HfZrFe2Al2 (P-62m)

This crystal was derived from HfZrNi2Al2 (P-62m; itself made from ZrNiAl by substitution) by replacing Ni by Fe.

The geometry is from PBEsol (GPAW, 600 eV cutoff) under symmetry constraints. Values from the machine-learned potential PET-OMat-S follow a separate relaxation.

Computing times, on virtual CPUs of a shared server
Method | k-points | One run
PBEsol (GPAW) | 5×5×5 | 9.7 min on 8 CPUs
PET-OMat-S | n/a | under 1 s on 1 CPU
One run is the wall time to compute the 18-atom cell from scratch, at fixed geometry with those k-points, plus any analysis of its bands, orbitals and charges, which differs between methods.

The density of states is a broadened average over interpolated bands, and can be 20% or more from the value at the Fermi level itself. The spins were started parallel, and another order may lie lower.

Formation energy (eV/atom): PBEsol gives −0.406, PET-OMat-S gives −0.382
Spin moment per atom (μB): PBEsol gives 0.01
Volume per atom (Å³): PBEsol gives 15.25, PET-OMat-S gives 15.59
Bulk modulus (GPa): PET-OMat-S gives 135
Density of states within 0.4 eV of E_F (states/eV per atom): PBEsol gives 0.85

It has no band gap in PBEsol, and the states at the Fermi level are mainly Fe d.

At 0 K, PET-OMat-S finds no imaginary vibration at the zone centre.

data_HfZrFe2Al2
_symmetry_space_group_name_H-M 'P-62m'
_symmetry_Int_Tables_number 189
_cell_length_a 6.908
_cell_length_b 6.908
_cell_length_c 6.641
_cell_angle_alpha 90
_cell_angle_beta 90
_cell_angle_gamma 120
loop_
_atom_site_label
_atom_site_fract_x
_atom_site_fract_y
_atom_site_fract_z
Al1 0 0.2561 0.251
Fe1 0 0 0
Fe2 0.3333 0.6667 0.2514
Fe3 0 0 0.5
Zr1 0 0.5922 0
Hf1 0 0.5937 0.5